Relaxed structures: Ta

In pure Ta, one Ta atom in 32 was replaced by Zr, Sn or W. All runs used one cell of 32 atoms, in which the atoms and the lattice relaxed.

Zr substituting for Ta in Ta (Im-3m), 1 in 32, relaxed in PBE (VASP):
{"group": "Fm-3m", "cell": {"a": 13.307}, "sites": [["Ta", "4b", 0, 0, 0.5], ["Ta", "8c", 0.25, 0.25, 0.25], ["Ta", "24d", 0, 0.25, 0.25], ["Ta", "24e", 0, 0, 0.2504], ["Ta", "32f", 0.1246, 0.1246, 0.3754], ["Ta", "32f", 0.1269, 0.1269, 0.1269], ["Zr", "4a", 0, 0, 0]]}

Sn substituting for Ta in Ta (Im-3m), 1 in 32, relaxed in PBE (VASP):
{"group": "Fm-3m", "cell": {"a": 13.302}, "sites": [["Sn", "4a", 0, 0, 0], ["Ta", "4b", 0, 0, 0.5], ["Ta", "8c", 0.25, 0.25, 0.25], ["Ta", "24d", 0, 0.25, 0.25], ["Ta", "24e", 0, 0, 0.2514], ["Ta", "32f", 0.1252, 0.1252, 0.3748], ["Ta", "32f", 0.1277, 0.1277, 0.1277]]}

W substituting for Ta in Ta (Im-3m), 1 in 32, relaxed in PBE (VASP):
{"group": "Fm-3m", "cell": {"a": 13.262}, "sites": [["Ta", "4b", 0, 0, 0.5], ["Ta", "8c", 0.25, 0.25, 0.25], ["Ta", "24d", 0, 0.25, 0.25], ["Ta", "24e", 0, 0, 0.2518], ["Ta", "32f", 0.1231, 0.1231, 0.1231], ["Ta", "32f", 0.1254, 0.1254, 0.3746], ["W", "4a", 0, 0, 0]]}
